Relaxed structures: TiMo3CN3

One point defect at a time was put into TiMo3CN3: N vacancy (site 2 of 3); Mo vacancy (site 3 of 3). The perfect cell has 32 atoms. Its lattice was held, and the atoms relaxed.

TiMo3CN3 (P3m1), relaxed in PBEsol (VASP):
{"group": "P3m1", "cell": {"a": 2.853, "c": 11.16}, "sites": [["C", "1b", "1/3", "2/3", 0.6291], ["Mo", "1a", 0, 0, 0.2475], ["Mo", "1a", 0, 0, 0.5019], ["Mo", "1a", 0, 0, 0.7526], ["N", "1b", "1/3", "2/3", 0.8761], ["N", "1c", "2/3", "1/3", 0.1241], ["N", "1c", "2/3", "1/3", 0.3679], ["Ti", "1a", 0, 0, 0.0007]]}

A neutral N vacancy (site 2 of 3) in TiMo3CN3 (P3m1), 32-atom cell, relaxed in PBEsol (VASP):
{"group": "P3m1", "cell": {"a": 5.705, "c": 11.16}, "sites": [["C", "1b", "1/3", "2/3", 0.372], ["C", "3d", 0.3321, 0.166, 0.3708], ["Mo", "1c", "2/3", "1/3", 0.2471], ["Mo", "1c", "2/3", "1/3", 0.498], ["Mo", "1c", "2/3", "1/3", 0.7515], ["Mo", "3d", 0.1663, 0.3326, 0.2475], ["Mo", "3d", 0.1664, 0.3327, 0.4991], ["Mo", "3d", 0.1691, 0.3382, 0.7525], ["N", "1a", 0, 0, 0.6384], ["N", "1b", "1/3", "2/3", 0.1231], ["N", "3d", 0.001, 0.5005, 0.875], ["N", "3d", 0.3332, 0.1666, 0.1229], ["N", "3d", 0.5019, 0.0037, 0.6303], ["Ti", "1c", "2/3", "1/3", 0.9986], ["Ti", "3d", 0.1708, 0.3416, 0.0006]]}

A neutral Mo vacancy (site 3 of 3) in TiMo3CN3 (P3m1), 32-atom cell, relaxed in PBEsol (VASP):
{"group": "P3m1", "cell": {"a": 5.705, "c": 11.16}, "sites": [["C", "1c", "2/3", "1/3", 0.3716], ["C", "3d", 0.1678, 0.3355, 0.372], ["Mo", "1a", 0, 0, 0.2506], ["Mo", "1a", 0, 0, 0.7464], ["Mo", "3d", 0.0018, 0.5009, 0.2487], ["Mo", "3d", 0.0149, 0.5075, 0.4972], ["Mo", "3d", 0.502, 0.004, 0.7519], ["N", "1b", "1/3", "2/3", 0.6327], ["N", "1b", "1/3", "2/3", 0.8734], ["N", "1c", "2/3", "1/3", 0.1223], ["N", "3d", 0.1667, 0.3335, 0.125], ["N", "3d", 0.3318, 0.1659, 0.8734], ["N", "3d", 0.3394, 0.1697, 0.6335], ["Ti", "1a", 0, 0, 0.0003], ["Ti", "3d", 0.0009, 0.5005, 0.9999]]}
